Relaxed structures: Pr2NiTiO6

Hydrostatic pressure was applied to Pr2NiTiO6. The atoms and the lattice relaxed at each pressure.

Pr2NiTiO6 (Fm-3m), spin-polarized, unstable to distortion according to a learned potential, relaxed in PBEsol (VASP):
{"group": "Fm-3m", "cell": {"a": 7.649}, "sites": [["Ni", "4b", 0, 0, 0.5], ["O", "24e", 0, 0, 0.2501], ["Pr", "8c", 0.25, 0.25, 0.25], ["Ti", "4a", 0, 0, 0]]}

Pr2NiTiO6 (Fm-3m), at 4 GPa, spin-polarized, relaxed in PBEsol (VASP):
{"group": "Fm-3m", "cell": {"a": 7.599}, "sites": [["Ni", "4b", 0, 0, 0.5], ["O", "24e", 0, 0, 0.2504], ["Pr", "8c", 0.25, 0.25, 0.25], ["Ti", "4a", 0, 0, 0]]}

Pr2NiTiO6 (Fm-3m), at 8 GPa, spin-polarized, relaxed in PBEsol (VASP):
{"group": "Fm-3m", "cell": {"a": 7.569}, "sites": [["Ni", "4b", 0, 0, 0.5], ["O", "24e", 0, 0, 0.2496], ["Pr", "8c", 0.25, 0.25, 0.25], ["Ti", "4a", 0, 0, 0]]}

Pr2NiTiO6 (Fm-3m), at 12 GPa, spin-polarized, relaxed in PBEsol (VASP):
{"group": "Fm-3m", "cell": {"a": 7.51}, "sites": [["Ni", "4b", 0, 0, 0.5], ["O", "24e", 0, 0, 0.2509], ["Pr", "8c", 0.25, 0.25, 0.25], ["Ti", "4a", 0, 0, 0]]}
